Relaxed structures: P

The amount of Sb in a sheet of pure P was varied, by putting it in place of one P atom in cells of 32, 18 and 8 atoms. In each cell the atoms and the in-plane lattice relaxed.

Sb substituting for P in a sheet of P, 3.12% Sb, relaxed in r2SCAN (VASP):
32
Lattice="-6.5833 -11.4026 0 13.1666 0 0 0 0 14.2782" pbc="T T F"
Sb 1.646 -0.95 6.124
P -3.252 -9.464 6.538
P 6.543 -9.464 6.538
P 8.229 -6.65 6.546
P -0.013 -3.855 6.538
P 3.305 -3.855 6.538
P 6.585 -3.802 6.546
P 9.873 -3.802 6.546
P 4.991 -0.935 6.538
P 11.468 -0.935 6.538
P 0.004 -9.5 6.576
P 3.287 -9.5 6.576
P -1.638 -6.656 6.554
P 1.646 -6.657 6.576
P 4.929 -6.656 6.554
P 8.229 -0.941 6.554
P -3.216 -11.359 7.714
P 6.508 -11.359 7.714
P -4.937 -8.561 7.74
P 1.646 -2.938 7.714
P -1.638 -2.846 7.74
P 4.93 -2.846 7.74
P 1.646 -8.552 7.789
P -1.645 -8.53 7.774
P 4.936 -8.53 7.774
P -3.29 -5.702 7.758
P -0.018 -5.713 7.774
P 3.31 -5.713 7.774
P 6.581 -5.702 7.758
P 8.229 -2.848 7.758
P 6.602 -0.01 7.774
P 9.856 -0.01 7.774

Sb substituting for P in a sheet of P, 3.12% Sb, relaxed in PBEsol (Quantum ESPRESSO):
32
Lattice="-6.5222 -11.2968 0 13.0444 0 0 0 0 14.2782" pbc="T T F"
Sb 1.631 -0.941 6.128
P -3.222 -9.378 6.524
P 6.483 -9.378 6.524
P -1.621 -6.595 6.537
P 4.882 -6.595 6.537
P 8.153 -6.588 6.527
P -0.012 -3.818 6.524
P 3.273 -3.818 6.524
P 6.523 -3.766 6.527
P 9.782 -3.766 6.527
P 4.943 -0.925 6.524
P 8.153 -0.93 6.537
P 11.363 -0.925 6.524
P 0.002 -9.413 6.565
P 3.259 -9.413 6.565
P 1.631 -6.593 6.565
P -3.188 -11.255 7.735
P 6.449 -11.255 7.735
P -4.892 -8.482 7.75
P 1.631 -2.909 7.735
P -1.622 -2.819 7.75
P 4.883 -2.819 7.75
P -1.632 -8.45 7.789
P 1.631 -8.473 7.805
P 4.893 -8.45 7.789
P -3.258 -5.65 7.767
P -0.02 -5.658 7.789
P 3.281 -5.658 7.789
P 6.519 -5.65 7.767
P 8.153 -2.821 7.767
P 6.541 -0.012 7.789
P 9.765 -0.012 7.789

Sb substituting for P in a sheet of P, 5.56% Sb, relaxed in r2SCAN (VASP):
18
Lattice="-4.9648 -8.5993 0 9.9296 0 0 0 0 14.2782" pbc="T T F"
Sb 1.655 -0.955 6.153
P -1.622 -6.668 6.56
P 1.655 -6.688 6.595
P 4.932 -6.668 6.56
P -0.001 -3.86 6.56
P 3.311 -3.86 6.56
P 6.62 -3.822 6.555
P 4.998 -0.937 6.56
P 8.241 -0.937 6.56
P -1.591 -8.562 7.742
P 4.9 -8.562 7.742
P 1.655 -2.941 7.742
P -3.31 -5.742 7.754
P -0.014 -5.725 7.786
P 3.324 -5.725 7.786
P -1.647 -2.862 7.754
P 4.957 -2.862 7.754
P 6.62 -0.016 7.786

Sb substituting for P in a sheet of P, 5.56% Sb, relaxed in PBEsol (Quantum ESPRESSO):
18
Lattice="-4.9181 -8.5184 0 9.8362 0 0 0 0 14.2782" pbc="T T F"
Sb 1.639 -0.946 6.152
P -1.607 -6.609 6.544
P 4.886 -6.609 6.544
P 0.002 -3.823 6.544
P 3.277 -3.823 6.544
P 6.557 -3.786 6.534
P 4.949 -0.927 6.544
P 8.166 -0.927 6.544
P 1.639 -6.625 6.586
P -1.579 -8.484 7.762
P 4.858 -8.484 7.762
P -3.279 -5.688 7.76
P -0.016 -5.67 7.8
P 3.295 -5.67 7.8
P 1.639 -2.909 7.762
P -1.632 -2.835 7.76
P 4.91 -2.835 7.76
P 6.557 -0.019 7.8

Sb substituting for P in a sheet of P, 12.5% Sb, relaxed in r2SCAN (VASP):
8
Lattice="-3.3621 -5.8233 0 6.7242 0 0 0 0 14.2782" pbc="T T F"
Sb 1.681 -0.971 6.186
P 0.025 -3.896 6.605
P 3.337 -3.896 6.605
P 5.043 -0.942 6.605
P 0.035 -5.803 7.778
P 3.327 -5.803 7.778
P 1.681 -2.952 7.778
P -1.681 -2.912 7.776

Sb substituting for P in a sheet of P, 12.5% Sb, relaxed in PBEsol (Quantum ESPRESSO):
8
Lattice="-3.3279 -5.7641 0 6.6558 0 0 0 0 14.2782" pbc="T T F"
Sb 1.664 -0.961 6.176
P 0.027 -3.858 6.591
P 3.301 -3.858 6.591
P 4.992 -0.93 6.591
P 0.028 -5.748 7.795
P 3.3 -5.748 7.795
P -1.664 -2.882 7.778
P 1.664 -2.914 7.795
